Relaxed structures from a DFT study of Cu on Cd's site in CdSe (P63mc)

They can include metastable forms and reference structures, such as a clean host or a free molecule. Learned potentials proposed many of the starting structures, and made any amorphous part.

A periodic cell (Cd23CuSe24, charge -1), relaxed in r2SCAN+rVV10:
48
Lattice="8.6326 0 -7.0431 -4.3163 7.476 -7.0431 4.3163 7.476 7.0431" pbc="T T T"
Cd 4.324 4.992 -10.567
Cd 6.411 8.754 -10.59
Se 4.317 4.97 -7.913
Se 2.136 8.732 -7.933
Se 6.469 8.696 -7.925
Cd 6.536 6.17 -7.073
Cd -2.176 6.318 -7.054
Cu 8.634 2.493 -7.024
Cd 2.155 6.23 -7.05
Cd 4.311 9.964 -7.046
Cd 8.626 9.966 -7.048
Se 8.641 2.492 -4.594
Se 4.31 2.476 -4.387
Se -2.139 6.233 -4.39
Se 2.147 6.22 -4.393
Se 6.49 6.218 -4.406
Se -0.009 9.964 -4.409
Se 4.318 9.967 -4.39
Se 8.654 9.961 -4.391
Se 6.479 13.718 -4.405
Cd 6.543 1.294 -3.558
Cd 8.648 4.908 -3.546
Cd 4.324 4.979 -3.524
Cd 2.146 8.719 -3.521
Cd 6.488 8.712 -3.523
Cd 4.321 12.474 -3.522
Cd 2.149 1.26 -3.425
Cd -0.004 4.97 -3.434
Cd 10.814 8.727 -3.426
Se 4.308 4.984 -0.869
Se 8.652 4.99 -0.883
Se 2.149 8.689 -0.871
Se 6.493 8.732 -0.872
Se 0.002 12.466 -0.874
Se 4.291 12.472 -0.871
Se 1.975 1.35 -0.798
Se -0.001 4.773 -0.807
Se 10.971 8.829 -0.796
Cd 4.235 2.458 -0.032
Cd 2.081 6.167 -0.008
Cd 6.476 6.226 -0.005
Cd 10.802 6.315 -0.03
Cd 8.711 9.925 -0.009
Cd 4.308 9.965 0.004
Se 4.321 9.969 2.642
Se 2.15 6.247 2.655
Se 6.474 6.252 2.653
Cd 4.311 4.985 3.514

A periodic cell (Cd23CuSe24, charge +1, atomic moments summing to 1.5 μB), relaxed in r2SCAN+rVV10:
48
Lattice="8.6326 0 -7.0431 -4.3163 7.476 -7.0431 4.3163 7.476 7.0431" pbc="T T T"
Cd 6.424 8.735 -10.597
Se 4.315 4.98 -7.915
Se 2.134 8.745 -7.934
Se 6.467 8.71 -7.939
Cd 6.51 6.2 -7.061
Cd 4.402 2.484 -7.033
Cu 8.642 2.496 -7.024
Cd 2.156 6.238 -7.041
Cd -2.163 6.28 -7.044
Cd 4.318 9.979 -7.035
Se 8.635 2.504 -4.603
Se 4.303 2.476 -4.378
Se -2.142 6.221 -4.383
Se 2.131 6.216 -4.384
Se 6.474 6.224 -4.406
Se -0.014 9.96 -4.414
Se 4.314 9.968 -4.39
Se 8.65 9.956 -4.384
Se 6.478 13.723 -4.412
Cd 6.513 1.278 -3.546
Cd 8.627 4.933 -3.545
Cd 4.311 4.984 -3.528
Cd 2.146 8.714 -3.52
Cd 6.48 8.715 -3.519
Cd 10.82 8.735 -3.466
Cd 4.313 12.47 -3.523
Cd 8.629 12.462 -3.524
Cd 2.134 1.242 -3.447
Cd -0.008 4.953 -3.441
Se 4.3 4.985 -0.876
Se 8.659 5.007 -0.89
Se 2.156 8.682 -0.872
Se 6.526 8.728 -0.87
Se 0.013 12.453 -0.879
Se 4.303 12.473 -0.876
Se 1.961 1.327 -0.799
Se -0.018 4.777 -0.788
Se 10.998 8.837 -0.809
Cd 4.246 2.479 -0.02
Cd 2.104 6.182 0.016
Cd 6.479 6.228 0
Cd 10.833 6.289 -0.022
Cd 0.003 9.958 0.004
Cd 4.329 9.963 -0.02
Se 6.468 6.242 2.649
Se 4.326 9.967 2.627
Se 2.148 6.241 2.667
Cd 4.309 4.975 3.516

A periodic cell (Cd23CuSe24, charge +3), relaxed in r2SCAN+rVV10:
48
Lattice="8.6326 0 -7.0431 -4.3163 7.476 -7.0431 4.3163 7.476 7.0431" pbc="T T T"
Cd 6.432 8.731 -10.618
Se 6.472 8.715 -7.959
Se 4.322 4.984 -7.937
Se 2.141 8.748 -7.948
Cd 2.165 6.242 -7.056
Cd 6.513 6.205 -7.082
Cd -2.159 6.276 -7.063
Cd 4.408 2.495 -7.043
Cd 4.324 9.983 -7.045
Se 8.619 2.513 -4.624
Se 4.292 2.476 -4.388
Se -2.144 6.218 -4.394
Se 2.121 6.211 -4.393
Se 6.463 6.233 -4.428
Se -0.016 9.955 -4.434
Se 4.311 9.966 -4.403
Se 8.651 9.951 -4.393
Se 6.471 13.721 -4.43
Cd 6.489 1.265 -3.559
Cd 8.612 4.957 -3.564
Cd 8.621 12.459 -3.55
Cd 2.124 1.236 -3.463
Cd -0.01 4.938 -3.459
Cd 4.305 4.986 -3.55
Cd 2.145 8.709 -3.536
Cd 6.476 8.718 -3.532
Cd 4.303 12.466 -3.542
Se 4.308 4.993 -0.896
Se 8.659 5.007 -0.909
Se 2.16 8.682 -0.886
Se 6.536 8.732 -0.883
Se 0.018 12.453 -0.893
Se 4.31 12.481 -0.89
Se 1.955 1.337 -0.799
Se -0.006 4.766 -0.78
Se 11.013 8.839 -0.801
Cd 4.337 9.967 -0.055
Cu 0.013 2.493 0.016
Cd 4.257 2.493 -0.044
Cd 2.121 6.188 0.008
Cd 6.486 6.234 -0.014
Cd 10.835 6.277 -0.042
Cd 0.012 9.958 -0.011
Se 6.462 6.24 2.638
Se 4.322 9.962 2.611
Se 2.147 6.243 2.659
Cd 4.305 4.966 3.496
Cd 2.191 8.736 3.565

A periodic cell (Cd23CuSe24, atomic moments summing to 0.8 μB), relaxed in r2SCAN+rVV10:
48
Lattice="8.6326 0 -7.0431 -4.3163 7.476 -7.0431 4.3163 7.476 7.0431" pbc="T T T"
Cd 6.414 8.737 -10.589
Se 4.304 4.977 -7.917
Se 2.123 8.742 -7.93
Se 6.46 8.702 -7.93
Cd 6.504 6.189 -7.065
Cd 4.396 2.48 -7.037
Cu 8.627 2.487 -7.025
Cd 2.142 6.233 -7.045
Cd -2.179 6.271 -7.042
Cd 4.309 9.973 -7.039
Cd 8.627 9.952 -7.044
Se 8.644 2.499 -4.592
Se 4.309 2.47 -4.38
Se -2.148 6.222 -4.386
Se 2.13 6.214 -4.389
Se 6.474 6.216 -4.404
Se -0.017 9.954 -4.412
Se 4.312 9.963 -4.389
Se 8.648 9.955 -4.39
Se 6.477 13.721 -4.415
Cd 6.527 1.278 -3.546
Cd 8.629 4.922 -3.543
Cd 4.309 4.979 -3.53
Cd 2.143 8.712 -3.52
Cd 6.482 8.71 -3.525
Cd 10.821 8.736 -3.468
Cd 4.315 12.47 -3.528
Cd 8.629 12.46 -3.528
Cd 2.135 1.245 -3.445
Cd -0.015 4.955 -3.446
Se 4.292 4.976 -0.875
Se 8.653 5.005 -0.885
Se 2.148 8.667 -0.872
Se 6.521 8.721 -0.874
Se 0.002 12.446 -0.886
Se 4.292 12.465 -0.882
Se 1.949 1.312 -0.804
Se -0.037 4.766 -0.804
Se 10.985 8.836 -0.827
Cd 4.223 2.463 -0.022
Cd 2.082 6.16 0.011
Cd 6.468 6.219 -0.003
Cd 10.827 6.295 -0.03
Cd 4.319 9.952 -0.027
Se 6.466 6.241 2.647
Se 4.327 9.965 2.616
Se 2.143 6.24 2.663
Cd 4.307 4.974 3.505

A periodic cell (Cd23CuSe24, charge +2, atomic moments summing to 0.8 μB), relaxed in r2SCAN+rVV10:
48
Lattice="8.6326 0 -7.0431 -4.3163 7.476 -7.0431 4.3163 7.476 7.0431" pbc="T T T"
Cd 6.421 8.727 -10.605
Se 4.311 4.98 -7.917
Se 2.135 8.743 -7.941
Se 6.462 8.712 -7.949
Cd 6.5 6.207 -7.062
Cd 4.4 2.491 -7.026
Cu 8.636 2.489 -7.033
Cd 2.151 6.237 -7.039
Cd -2.166 6.265 -7.042
Cd 4.317 9.978 -7.031
Se 8.622 2.503 -4.618
Se 4.293 2.471 -4.374
Se -2.15 6.212 -4.381
Se 2.119 6.207 -4.383
Se 6.459 6.221 -4.411
Se 8.643 9.949 -4.383
Se -0.019 9.952 -4.424
Se 4.307 9.96 -4.391
Se 6.47 13.713 -4.418
Cd 6.496 1.262 -3.55
Cd 8.612 4.937 -3.551
Cd 2.12 1.231 -3.452
Cd 4.3 4.98 -3.528
Cd 2.139 8.705 -3.521
Cd 6.472 8.71 -3.519
Cd 10.817 8.732 -3.469
Cd -0.015 12.439 -3.534
Cd 4.301 12.46 -3.526
Cd 8.618 12.454 -3.526
Cd -0.016 4.937 -3.443
Se 4.298 4.985 -0.878
Se 8.654 5.001 -0.898
Se 2.152 8.678 -0.877
Se 6.53 8.724 -0.873
Se 0.011 12.446 -0.884
Se 4.302 12.471 -0.881
Se 1.948 1.323 -0.796
Se -0.022 4.768 -0.776
Se 10.995 8.83 -0.808
Cd 4.25 2.481 -0.028
Cd 2.111 6.186 0.021
Cd 6.479 6.227 -0.001
Cd 10.832 6.273 -0.025
Cd 0.003 9.954 0.004
Cd 4.33 9.959 -0.037
Se 6.459 6.233 2.646
Se 4.32 9.959 2.618
Se 2.143 6.239 2.669

A periodic cell (Cd23CuSe24, charge +2, atomic moments summing to 2.2 μB), relaxed in r2SCAN+rVV10:
48
Lattice="8.6326 0 -7.0431 -4.3163 7.476 -7.0431 4.3163 7.476 7.0431" pbc="T T T"
Cd 6.444 8.739 -10.585
Se 4.312 4.971 -7.923
Se 2.142 8.741 -7.937
Se 6.478 8.692 -7.932
Cd 6.497 6.174 -7.068
Cd 4.379 2.489 -7.019
Cu 8.621 2.483 -7.009
Cd 2.164 6.243 -7.038
Cd -2.188 6.276 -7.025
Cd 4.315 9.969 -7.032
Se 8.624 2.482 -4.604
Se 4.3 2.481 -4.371
Se -2.148 6.226 -4.374
Se 2.136 6.222 -4.385
Se 6.479 6.217 -4.421
Se -0.008 9.963 -4.411
Se 4.315 9.965 -4.389
Se 8.651 9.957 -4.386
Se 6.473 13.719 -4.414
Cd 2.126 1.258 -3.46
Cd 6.496 1.264 -3.545
Cd 0 4.949 -3.473
Cd 8.634 4.949 -3.546
Cd 4.312 4.988 -3.534
Cd 2.149 8.717 -3.52
Cd 6.486 8.718 -3.521
Cd 10.812 8.733 -3.471
Cd -0.002 12.449 -3.523
Cd 4.317 12.469 -3.518
Cd 8.62 12.458 -3.531
Se 4.321 4.991 -0.885
Se 8.652 4.994 -0.896
Se 2.154 8.68 -0.874
Se 6.515 8.729 -0.874
Se 0.004 12.463 -0.876
Se 4.294 12.497 -0.87
Se 1.967 1.375 -0.793
Se 0.023 4.743 -0.805
Se 10.97 8.84 -0.802
Cd 4.279 2.5 -0.015
Cd 2.143 6.184 0.022
Cd 6.478 6.23 0.01
Cd 10.82 6.286 -0.019
Cd 0.011 9.959 0.005
Cd 4.316 9.966 -0.034
Se 4.313 9.963 2.618
Se 2.157 6.239 2.669
Se 6.467 6.247 2.66

A periodic cell (Cd47CuSe48, charge -1), relaxed in r2SCAN+rVV10:
96
Lattice="0 0 14.0861 12.9489 7.476 0 0 14.9521 0" pbc="T T T"
Cu 0 2.49 0.025
Cd 6.466 6.224 0
Cd -0.001 9.97 0
Cd 4.314 9.966 0
Cd 6.476 13.7 0
Se 0.008 2.495 2.451
Se 2.154 6.227 2.649
Se 10.79 6.244 2.641
Se 8.64 9.961 2.649
Se 10.806 13.699 2.642
Se 4.31 17.435 2.642
Se 6.473 6.226 2.655
Se 0 9.974 2.656
Se 4.318 9.968 2.656
Se 2.161 13.713 2.65
Se 6.482 13.703 2.656
Se 8.635 17.443 2.652
Cd 2.087 1.286 3.483
Cd 0.007 4.899 3.485
Cd 4.309 4.971 3.517
Cd 8.649 4.992 3.516
Cd 2.157 8.711 3.522
Cd 6.487 8.724 3.523
Cd 10.869 8.77 3.476
Cd 4.309 12.468 3.522
Cd 8.65 12.456 3.517
Cd 6.462 16.204 3.516
Cd 10.793 16.179 3.515
Cd 12.944 19.951 3.517
Se 2.153 1.249 6.144
Se 0.001 4.975 6.146
Se 10.8 8.727 6.139
Se 4.317 4.981 6.175
Se 2.16 8.717 6.178
Se 6.48 8.726 6.178
Se 0 12.462 6.175
Se 4.311 12.462 6.178
Se 8.636 12.459 6.174
Se 6.47 16.201 6.172
Se 10.791 16.19 6.171
Se 8.642 19.939 6.172
Cd 0.001 2.49 7.058
Cd 4.301 2.485 7.061
Cd 2.148 6.218 7.06
Cd 6.477 6.229 7.052
Cd 10.796 6.25 7.059
Cd 0 9.968 7.053
Cd 4.318 9.968 7.059
Cd 8.654 9.962 7.06
Cd 2.155 13.723 7.061
Cd 6.477 13.706 7.052
Cd 10.805 13.694 7.06
Cd 8.634 17.444 7.05
Se 0.002 2.492 9.685
Se 2.137 6.22 9.707
Se 6.469 6.227 9.701
Se 10.791 6.253 9.707
Se 0.002 9.975 9.702
Se 4.317 9.968 9.709
Se 8.656 9.952 9.706
Se 2.162 13.731 9.707
Se 6.481 13.699 9.701
Se 10.81 13.696 9.707
Se 4.3 17.431 9.709
Se 8.634 17.444 9.7
Cd 4.304 4.979 10.586
Cd 8.64 4.99 10.584
Cd 2.156 8.712 10.59
Cd 6.486 8.724 10.587
Cd 8.644 12.448 10.586
Cd 0.002 12.474 10.586
Cd 4.309 12.467 10.589
Cd 6.468 16.198 10.584
Cd 10.794 16.19 10.584
Cd 2.132 1.264 10.676
Cd 10.823 8.737 10.676
Cd 12.947 12.429 10.672
Se 4.308 4.98 13.229
Se 8.653 4.998 13.231
Se 2.155 8.689 13.236
Se 6.498 8.732 13.234
Se 0 12.461 13.228
Se 4.289 12.474 13.235
Se 8.631 12.452 13.229
Se 6.45 16.207 13.23
Se 10.791 16.167 13.23
Se 1.972 1.347 13.29
Se 10.973 8.827 13.289
Se 12.942 12.246 13.288
Cd 4.22 2.454 14.061
Cd 2.073 6.157 14.073
Cd 10.809 6.329 14.06
Cd 8.728 9.927 14.072
Cd 10.862 13.636 14.062
Cd 2.136 13.805 14.073
Cd 8.633 17.442 14.083

A periodic cell (Cd47CuSe48, atomic moments summing to 0.8 μB), relaxed in r2SCAN+rVV10:
96
Lattice="0 0 14.0861 12.9489 7.476 0 0 14.9521 0" pbc="T T T"
Cu 0.007 2.488 0.018
Cd 2.121 6.171 0.009
Cd 6.484 6.237 0.008
Cd 8.713 9.945 0.005
Cd -0.001 9.963 0.009
Cd 4.315 9.975 0.005
Cd 6.475 13.704 0.01
Cd 2.111 13.789 0.002
Cd 8.632 17.435 0.001
Se 12.945 9.97 2.451
Se 4.306 2.488 2.644
Se 10.795 6.242 2.64
Se 2.155 13.724 2.648
Se 10.808 13.694 2.642
Se 2.155 6.225 2.657
Se 6.473 6.229 2.658
Se 0.003 9.971 2.658
Se 4.319 9.972 2.655
Se 8.643 9.967 2.653
Se 6.481 13.706 2.659
Se 8.635 17.443 2.651
Cd 2.105 1.285 3.489
Cd 0.009 4.921 3.494
Cd 4.315 4.976 3.531
Cd 8.644 4.992 3.524
Cd 2.161 8.718 3.535
Cd 6.485 8.724 3.532
Cd 10.848 8.755 3.486
Cd 4.313 12.468 3.531
Cd 8.646 12.459 3.529
Cd 6.466 16.204 3.528
Cd 10.794 16.187 3.526
Cd 12.947 19.946 3.527
Se 2.155 1.249 6.14
Se 0.001 4.98 6.144
Se 10.798 8.725 6.139
Se 4.317 4.982 6.182
Se 8.641 4.988 6.176
Se 2.162 8.716 6.185
Se 6.482 8.727 6.182
Se 0.002 12.462 6.179
Se 4.311 12.461 6.182
Se 8.636 12.461 6.181
Se 6.47 16.203 6.18
Se 10.79 16.19 6.179
Cd 0.001 2.492 7.028
Cd 4.302 2.488 7.061
Cd 2.151 6.218 7.06
Cd 6.479 6.231 7.055
Cd 10.796 6.246 7.057
Cd 0 9.966 7.053
Cd 4.321 9.967 7.065
Cd 8.652 9.965 7.057
Cd 2.155 13.722 7.06
Cd 6.475 13.708 7.054
Cd 10.803 13.695 7.064
Cd 8.633 17.447 7.056
Se 2.139 6.22 9.71
Se 6.472 6.229 9.704
Se 10.793 6.254 9.707
Se 0.003 9.969 9.704
Se 4.322 9.969 9.717
Se 8.657 9.956 9.708
Se 12.943 9.965 9.663
Se 2.162 13.732 9.713
Se 6.479 13.704 9.704
Se 10.816 13.693 9.718
Se 4.299 17.432 9.711
Se 8.634 17.445 9.709
Cd 2.127 1.267 10.626
Cd 0.005 4.943 10.631
Cd 4.31 4.981 10.575
Cd 8.639 4.993 10.581
Cd 2.159 8.714 10.585
Cd 6.49 8.723 10.586
Cd 10.818 8.736 10.643
Cd 0.001 12.467 10.567
Cd 4.315 12.466 10.586
Cd 8.64 12.453 10.572
Cd 6.47 16.2 10.582
Cd 10.794 16.193 10.581
Se 4.327 4.993 13.221
Se 2.155 8.686 13.236
Se 6.503 8.744 13.235
Se 8.635 12.448 13.219
Se 4.275 12.497 13.237
Se 10.801 16.144 13.233
Se 6.438 16.207 13.231
Se 8.661 19.944 13.23
Se 12.944 19.937 13.216
Se 1.984 1.376 13.268
Se 0.031 4.76 13.275
Se 10.969 8.828 13.278
Cd 4.243 2.491 14.079
Cd 10.81 6.307 14.072
Cd 10.843 13.623 14.08

A periodic cell (Cd23CuSe24, charge -1), relaxed in HSE06:
48
Lattice="8.6326 0 -7.0431 -4.3163 7.476 -7.0431 4.3163 7.476 7.0431" pbc="T T T"
Cd 4.327 4.994 -10.569
Cd 6.415 8.756 -10.591
Se 4.311 4.973 -7.915
Se 2.136 8.729 -7.93
Se 6.465 8.696 -7.925
Cd 2.152 6.227 -7.05
Cd 6.535 6.168 -7.074
Cd -2.178 6.314 -7.053
Cu 8.628 2.489 -7.022
Cd 4.309 9.961 -7.045
Cd 8.624 9.962 -7.048
Se 8.641 2.495 -4.563
Se 4.311 2.479 -4.385
Se -2.134 6.234 -4.387
Se 2.15 6.222 -4.393
Se 6.49 6.225 -4.405
Se -0.004 9.967 -4.406
Se 4.322 9.971 -4.388
Se 8.656 9.964 -4.391
Se 6.481 13.719 -4.405
Cd 6.544 1.292 -3.556
Cd 8.647 4.912 -3.548
Cd 4.327 4.98 -3.526
Cd 2.149 8.719 -3.522
Cd 6.493 8.714 -3.524
Cd 4.325 12.477 -3.522
Cd 2.15 1.263 -3.428
Cd 0 4.968 -3.434
Cd 10.818 8.731 -3.428
Se 4.308 4.984 -0.871
Se 8.647 4.987 -0.881
Se 2.148 8.69 -0.871
Se 6.492 8.729 -0.873
Se -0.002 12.459 -0.873
Se 4.287 12.469 -0.871
Se 1.994 1.333 -0.807
Se -0.003 4.797 -0.812
Se 10.941 8.812 -0.806
Cd 4.233 2.456 -0.034
Cd 2.082 6.167 -0.008
Cd 6.474 6.226 -0.005
Cd 10.8 6.311 -0.031
Cd 8.707 9.928 -0.008
Cd 4.308 9.961 0.001
Se 4.323 9.971 2.636
Se 2.153 6.251 2.658
Se 6.478 6.253 2.652
Cd 4.314 4.987 3.514

A periodic cell (Cd23CuSe24, net moment 1 μB), relaxed in HSE06:
48
Lattice="8.6326 0 -7.0431 -4.3163 7.476 -7.0431 4.3163 7.476 7.0431" pbc="T T T"
Cd 4.324 4.986 -10.57
Cd 6.436 8.74 -10.581
Se 4.298 4.985 -7.917
Se 2.118 8.748 -7.924
Se 6.456 8.713 -7.924
Cd 6.477 6.211 -7.051
Cd 4.404 2.498 -7.028
Cu 8.638 2.495 -7.026
Cd -2.175 6.239 -7.03
Cd 2.139 6.24 -7.042
Cd 4.303 9.986 -7.037
Se 8.658 2.513 -4.551
Se 4.318 2.476 -4.375
Se -2.141 6.228 -4.379
Se 2.139 6.22 -4.387
Se 6.477 6.229 -4.396
Se -0.009 9.96 -4.409
Se 4.322 9.971 -4.387
Se 8.659 9.963 -4.388
Se 6.489 13.728 -4.408
Cd 2.139 1.247 -3.468
Cd 6.532 1.28 -3.54
Cd 8.632 4.948 -3.534
Cd -0.004 4.96 -3.461
Cd 4.315 4.985 -3.529
Cd 2.152 8.717 -3.523
Cd 6.493 8.72 -3.523
Cd 4.325 12.476 -3.533
Se 4.291 4.975 -0.873
Se 8.665 5.019 -0.876
Se 2.154 8.665 -0.871
Se 6.542 8.724 -0.873
Se 10.996 8.837 -0.855
Se 0.004 12.436 -0.885
Se 4.298 12.464 -0.884
Se 1.957 1.274 -0.816
Se -0.064 4.802 -0.811
Cd 4.216 2.468 -0.017
Cd 2.089 6.158 0.012
Cd 6.468 6.221 -0.006
Cd 10.846 6.29 -0.016
Cd 0.001 9.944 0.001
Cd 4.335 9.948 -0.042
Se 6.475 6.242 2.645
Se 4.343 9.978 2.605
Se 2.152 6.244 2.665
Cd 4.317 4.979 3.505
Cd 2.212 8.747 3.527

A periodic cell (Cd23CuSe24, charge +1, net moment 2 μB), relaxed in HSE06:
48
Lattice="8.6326 0 -7.0431 -4.3163 7.476 -7.0431 4.3163 7.476 7.0431" pbc="T T T"
Cd 6.45 8.733 -10.6
Se 4.305 4.982 -7.92
Se 2.137 8.745 -7.942
Se 6.459 8.719 -7.944
Cd 4.385 2.496 -7.025
Cd -2.161 6.241 -7.035
Cd 2.151 6.237 -7.039
Cd 6.472 6.218 -7.05
Cd 4.313 9.982 -7.025
Se 8.653 2.53 -4.587
Se 4.302 2.478 -4.369
Se -2.14 6.22 -4.37
Se 2.127 6.217 -4.377
Se 6.471 6.234 -4.402
Se -0.006 9.96 -4.411
Se 4.318 9.969 -4.384
Se 8.649 9.959 -4.383
Se 6.48 13.725 -4.413
Cd 6.51 1.275 -3.556
Cd 2.134 1.236 -3.464
Cd -0.002 4.942 -3.453
Cd 4.314 4.99 -3.532
Cd 8.625 4.968 -3.537
Cd 2.155 8.715 -3.521
Cd 6.484 8.72 -3.518
Cd 0.003 12.451 -3.532
Cd 4.318 12.471 -3.528
Cd 8.627 12.461 -3.53
Se 4.299 4.983 -0.878
Se 8.657 5.008 -0.884
Se 2.151 8.674 -0.869
Se 6.529 8.725 -0.87
Se 0.008 12.445 -0.878
Se 4.307 12.467 -0.878
Se 1.97 1.289 -0.794
Se -0.052 4.792 -0.767
Se 10.984 8.839 -0.832
Cu 0.015 2.49 0.014
Cd 4.251 2.484 -0.019
Cd 2.115 6.179 0.023
Cd 6.474 6.229 0.001
Cd 10.836 6.277 -0.021
Cd 0.003 9.955 0.004
Cd 4.331 9.956 -0.029
Se 4.328 9.966 2.623
Se 2.154 6.24 2.673
Se 6.472 6.238 2.651
Cd 2.192 8.739 3.542

A periodic cell (Cd23CuSe24, charge +3), relaxed in HSE06:
48
Lattice="8.6326 0 -7.0431 -4.3163 7.476 -7.0431 4.3163 7.476 7.0431" pbc="T T T"
Cd 6.436 8.733 -10.622
Se 2.142 8.747 -7.95
Se 6.464 8.72 -7.965
Se 4.319 4.984 -7.933
Cd 2.161 6.238 -7.054
Cd 6.498 6.216 -7.076
Cd -2.158 6.258 -7.059
Cd 4.399 2.498 -7.04
Cd 4.322 9.983 -7.041
Se 8.616 2.523 -4.619
Se 4.296 2.481 -4.386
Se -2.144 6.22 -4.387
Se 2.125 6.212 -4.391
Se 6.463 6.237 -4.426
Se -0.014 9.957 -4.434
Se 4.313 9.97 -4.401
Se 8.652 9.955 -4.392
Se 6.474 13.724 -4.43
Cd 6.486 1.262 -3.557
Cd 8.61 4.967 -3.563
Cd 2.128 1.233 -3.479
Cd -0.006 4.938 -3.466
Cd 4.308 4.99 -3.548
Cd 2.15 8.709 -3.538
Cd 6.478 8.722 -3.532
Cd 4.305 12.467 -3.542
Cd 8.619 12.459 -3.547
Se 4.303 4.989 -0.894
Se 8.654 5.005 -0.911
Se 2.16 8.684 -0.887
Se 6.539 8.726 -0.884
Se 0.016 12.447 -0.89
Se 4.31 12.476 -0.889
Se 1.96 1.32 -0.81
Se -0.013 4.783 -0.775
Se 11.004 8.827 -0.809
Cd 4.34 9.962 -0.055
Cu 0.015 2.493 0.009
Cd 4.261 2.493 -0.043
Cd 2.129 6.197 0.012
Cd 6.484 6.233 -0.012
Cd 10.835 6.261 -0.04
Cd 0.01 9.954 -0.01
Se 6.465 6.238 2.637
Se 4.324 9.964 2.612
Se 2.151 6.243 2.664
Cd 4.31 4.965 3.499
Cd 2.191 8.738 3.55

A periodic cell (Cd23CuSe24, charge +2, net moment 3 μB), relaxed in HSE06:
48
Lattice="8.6326 0 -7.0431 -4.3163 7.476 -7.0431 4.3163 7.476 7.0431" pbc="T T T"
Cd 6.459 8.732 -10.574
Se 4.305 4.975 -7.921
Se 2.142 8.738 -7.932
Se 6.478 8.676 -7.924
Cd 6.502 6.158 -7.067
Cd 4.353 2.492 -7.019
Cu 8.612 2.483 -6.996
Cd 2.154 6.238 -7.038
Cd -2.198 6.287 -7.02
Cd 4.324 9.965 -7.031
Se 8.632 2.465 -4.568
Se 4.303 2.482 -4.368
Se -2.148 6.229 -4.369
Se 2.145 6.224 -4.385
Se 6.486 6.22 -4.42
Se -0.005 9.968 -4.404
Se 4.321 9.971 -4.387
Se 8.647 9.96 -4.386
Se 6.473 13.714 -4.412
Cd 2.119 1.265 -3.478
Cd 6.491 1.252 -3.539
Cd 0.005 4.948 -3.506
Cd 8.632 4.95 -3.547
Cd 4.32 4.992 -3.538
Cd 2.156 8.718 -3.522
Cd 6.486 8.715 -3.525
Cd 10.808 8.738 -3.481
Cd 0.004 12.454 -3.523
Cd 4.314 12.468 -3.517
Cd 8.622 12.458 -3.531
Se 4.326 4.996 -0.887
Se 8.651 4.989 -0.896
Se 2.148 8.676 -0.872
Se 6.506 8.725 -0.877
Se 0.001 12.458 -0.871
Se 4.276 12.505 -0.866
Se 1.979 1.41 -0.798
Se 0.045 4.733 -0.838
Se 10.936 8.833 -0.808
Cd 4.296 2.514 -0.006
Cd 2.155 6.183 0.023
Cd 6.487 6.234 0.012
Cd 10.813 6.275 -0.018
Cd 0.005 9.954 0.004
Cd 4.316 9.971 -0.043
Se 4.309 9.964 2.611
Se 2.155 6.24 2.671
Se 6.474 6.255 2.666

A periodic cell (Cd23CuSe24, charge -1), relaxed in DD-RSH-CAM:
48
Lattice="8.6326 0 -7.0431 -4.3163 7.476 -7.0431 4.3163 7.476 7.0431" pbc="T T T"
Cd 4.327 4.993 -10.569
Cd 6.418 8.754 -10.589
Se 4.309 4.974 -7.915
Se 2.137 8.728 -7.929
Se 6.465 8.698 -7.923
Cd 2.151 6.227 -7.05
Cd 6.532 6.171 -7.074
Cd -2.176 6.31 -7.053
Cu 8.628 2.489 -7.021
Cd 4.309 9.961 -7.043
Cd 8.625 9.961 -7.048
Se 8.641 2.496 -4.543
Se 4.31 2.479 -4.385
Se -2.134 6.232 -4.387
Se 2.151 6.223 -4.394
Se 6.489 6.226 -4.404
Se -0.002 9.968 -4.405
Se 4.321 9.971 -4.388
Se 8.655 9.965 -4.392
Se 6.48 13.717 -4.404
Cd 6.54 1.29 -3.554
Cd 8.646 4.915 -3.545
Cd 4.326 4.98 -3.526
Cd 2.15 8.719 -3.522
Cd 6.493 8.714 -3.525
Cd 4.324 12.477 -3.522
Cd 2.15 1.262 -3.432
Cd 0.001 4.969 -3.437
Cd 10.816 8.732 -3.432
Se 4.31 4.985 -0.871
Se 8.646 4.986 -0.879
Se 2.149 8.691 -0.872
Se 6.49 8.729 -0.874
Se -0.001 12.456 -0.873
Se 4.288 12.468 -0.872
Se 2.009 1.323 -0.812
Se -0.003 4.816 -0.818
Se 10.925 8.803 -0.812
Cd 4.237 2.457 -0.033
Cd 2.085 6.171 -0.008
Cd 6.474 6.227 -0.005
Cd 10.799 6.307 -0.031
Cd 8.703 9.929 -0.008
Cd 4.308 9.962 0
Se 4.322 9.971 2.633
Se 2.153 6.252 2.658
Se 6.478 6.252 2.651
Cd 4.314 4.988 3.514

A periodic cell (Cd23CuSe24, net moment 1 μB), relaxed in DD-RSH-CAM:
48
Lattice="8.6326 0 -7.0431 -4.3163 7.476 -7.0431 4.3163 7.476 7.0431" pbc="T T T"
Cd 6.457 8.734 -10.576
Se 4.294 4.981 -7.918
Se 2.131 8.741 -7.93
Se 6.455 8.713 -7.923
Cd 4.385 2.491 -7.03
Cu 8.623 2.485 -7.041
Cd 2.14 6.239 -7.043
Cd 6.463 6.214 -7.045
Cd 4.302 9.982 -7.03
Se 8.662 2.517 -4.525
Se 4.313 2.48 -4.376
Se -2.141 6.225 -4.374
Se 2.141 6.224 -4.388
Se 6.474 6.231 -4.395
Se -0.001 9.962 -4.409
Se 4.323 9.97 -4.383
Se 8.656 9.962 -4.392
Se 6.488 13.722 -4.409
Cd 2.14 1.249 -3.479
Cd 6.517 1.271 -3.543
Cd 0.003 4.957 -3.473
Cd 4.313 4.985 -3.527
Cd 8.634 4.971 -3.526
Cd 2.156 8.719 -3.522
Cd 6.493 8.723 -3.519
Cd 4.326 12.474 -3.533
Cd 8.635 12.457 -3.526
Se 4.301 4.979 -0.874
Se 8.659 5.005 -0.875
Se 2.152 8.676 -0.873
Se 6.529 8.725 -0.874
Se 10.944 8.812 -0.859
Se 0 12.436 -0.884
Se 4.299 12.466 -0.885
Se 2.002 1.27 -0.815
Se -0.047 4.838 -0.811
Cd 4.243 2.475 -0.018
Cd 2.11 6.176 0.012
Cd 6.471 6.226 -0.007
Cd 10.833 6.281 -0.018
Cd 0.001 9.946 0
Cd 4.332 9.949 -0.046
Cd 2.14 13.701 0.017
Se 6.477 6.242 2.646
Se 4.339 9.976 2.602
Se 2.157 6.246 2.664
Cd 4.32 4.98 3.506
Cd 2.204 8.746 3.525
